Relaxed structures: TaNb

Biaxial strain was applied to TaNb in the (001) plane. Positive strain is tensile. The atoms and the rest of the lattice relaxed, so that the only stress is the imposed one.

TaNb (P4/nmm), -1% biaxial strain in the (001) plane, relaxed in PBE (VASP):
{"group": "P4/nmm", "origin": 2, "cell": {"a": 3.28, "c": 13.425}, "sites": [["Nb", "2c", 0.25, 0.25, 0.1864], ["Nb", "2c", 0.25, 0.25, 0.9376], ["Ta", "2c", 0.25, 0.25, 0.4372], ["Ta", "2c", 0.25, 0.25, 0.6887]]}

TaNb (P4/nmm), -2% biaxial strain in the (001) plane, relaxed in PBE (VASP):
{"group": "P4/nmm", "origin": 2, "cell": {"a": 3.247, "c": 13.581}, "sites": [["Nb", "2c", 0.25, 0.25, 0.1861], ["Nb", "2c", 0.25, 0.25, 0.9377], ["Ta", "2c", 0.25, 0.25, 0.437], ["Ta", "2c", 0.25, 0.25, 0.689]]}

TaNb (P4/nmm), -3% biaxial strain in the (001) plane, relaxed in PBE (VASP):
{"group": "P4/nmm", "origin": 2, "cell": {"a": 3.214, "c": 13.739}, "sites": [["Nb", "2c", 0.25, 0.25, 0.1858], ["Nb", "2c", 0.25, 0.25, 0.9379], ["Ta", "2c", 0.25, 0.25, 0.4369], ["Ta", "2c", 0.25, 0.25, 0.6892]]}

TaNb (P4/nmm), -3% biaxial strain in the (001) plane, other dimensions held, relaxed in PBE (VASP):
{"group": "P4/nmm", "origin": 2, "cell": {"a": 3.214, "c": 13.258}, "sites": [["Nb", "2c", 0.25, 0.25, 0.1858], ["Nb", "2c", 0.25, 0.25, 0.9377], ["Ta", "2c", 0.25, 0.25, 0.437], ["Ta", "2c", 0.25, 0.25, 0.6893]]}
